Relaxed structures: Ti3Sn

A uniaxial stress strained Ti3Sn along [001]. Positive strain is tensile. The atoms and the rest of the lattice relaxed, so that the only stress is the imposed one.

Ti3Sn (Pm-3m), -1.5% uniaxial strain along [001], relaxed in PBE (VASP):
{"group": "P4/mmm", "cell": {"a": 4.193, "c": 4.101}, "sites": [["Sn", "1a", 0, 0, 0], ["Ti", "1c", 0.5, 0.5, 0], ["Ti", "2e", 0, 0.5, 0.5]]}

Ti3Sn (Pm-3m), -0.75% uniaxial strain along [001], relaxed in PBE (VASP):
{"group": "P4/mmm", "cell": {"a": 4.178, "c": 4.133}, "sites": [["Sn", "1a", 0, 0, 0], ["Ti", "1c", 0.5, 0.5, 0], ["Ti", "2e", 0, 0.5, 0.5]]}

Ti3Sn (Pm-3m), +0.75% uniaxial strain along [001], relaxed in PBE (VASP):
{"group": "P4/mmm", "cell": {"a": 4.15, "c": 4.195}, "sites": [["Sn", "1a", 0, 0, 0], ["Ti", "1c", 0.5, 0.5, 0], ["Ti", "2e", 0, 0.5, 0.5]]}

Ti3Sn (Pm-3m), +1.5% uniaxial strain along [001], relaxed in PBE (VASP):
{"group": "P4/mmm", "cell": {"a": 4.136, "c": 4.226}, "sites": [["Sn", "1a", 0, 0, 0], ["Ti", "1c", 0.5, 0.5, 0], ["Ti", "2e", 0, 0.5, 0.5]]}

Ti3Sn (Pm-3m), +1.5% uniaxial strain along [001], other dimensions held, relaxed in PBE (VASP):
{"group": "P4/mmm", "cell": {"a": 4.164, "c": 4.226}, "sites": [["Sn", "1a", 0, 0, 0], ["Ti", "1c", 0.5, 0.5, 0], ["Ti", "2e", 0, 0.5, 0.5]]}
